Relaxed structures: InBNAs

The amount of S in InBNAs was varied, by putting it in place of one N atom in cells of 36 and 16 atoms. In each cell the atoms and the lattice relaxed.

S substituting for N in InBNAs (P3m1), 11.1% S, relaxed in PBEsol (VASP):
{"group": "R3m", "cell": {"a": 10.413, "c": 17.593}, "sites": [["As", "9b", 0.1068, 0.5534, 0.5857], ["As", "9b", 0.11, 0.555, 0.2471], ["As", "9b", 0.1111, 0.2222, 0.2503], ["B", "3a", 0, 0, 0.2055], ["B", "3a", 0, 0, 0.5373], ["B", "3a", 0, 0, 0.8905], ["B", "18c", 0.0007, 0.3337, 0.2041], ["In", "9b", 0.0778, 0.5389, 0.3933], ["In", "9b", 0.1108, 0.2216, 0.4003], ["In", "9b", 0.111, 0.222, 0.0689], ["N", "3a", 0, 0, 0.1183], ["N", "3a", 0, 0, 0.4506], ["N", "18c", 0.0032, 0.335, 0.1175], ["S", "3a", 0, 0, 0.7808]]}

S substituting for N in InBNAs (P3m1), 25% S, relaxed in PBEsol (VASP):
16
Lattice="-3.5013 -5.9745 -0.0129 3.5013 -5.9745 -0.0129 -3.5013 0.0131 6.0725" pbc="T T T"
As 0 -5.524 -0.008
S -3.501 -7.896 1.998
N 0 -7.839 1.95
B 0 -6.328 1.978
B -3.501 -5.962 2.007
As -1.788 -11.45 3.021
As -1.713 -5.475 3.034
In -1.513 -8.855 3.175
In -1.989 -2.881 3.188
N -5.212 -7.801 5.079
N -1.79 -7.801 5.079
B -5.225 -6.289 5.058
B -1.778 -6.289 5.058
In -3.501 -2.9 5.785
As -3.501 -11.382 6.009
In -3.501 -8.715 6.047
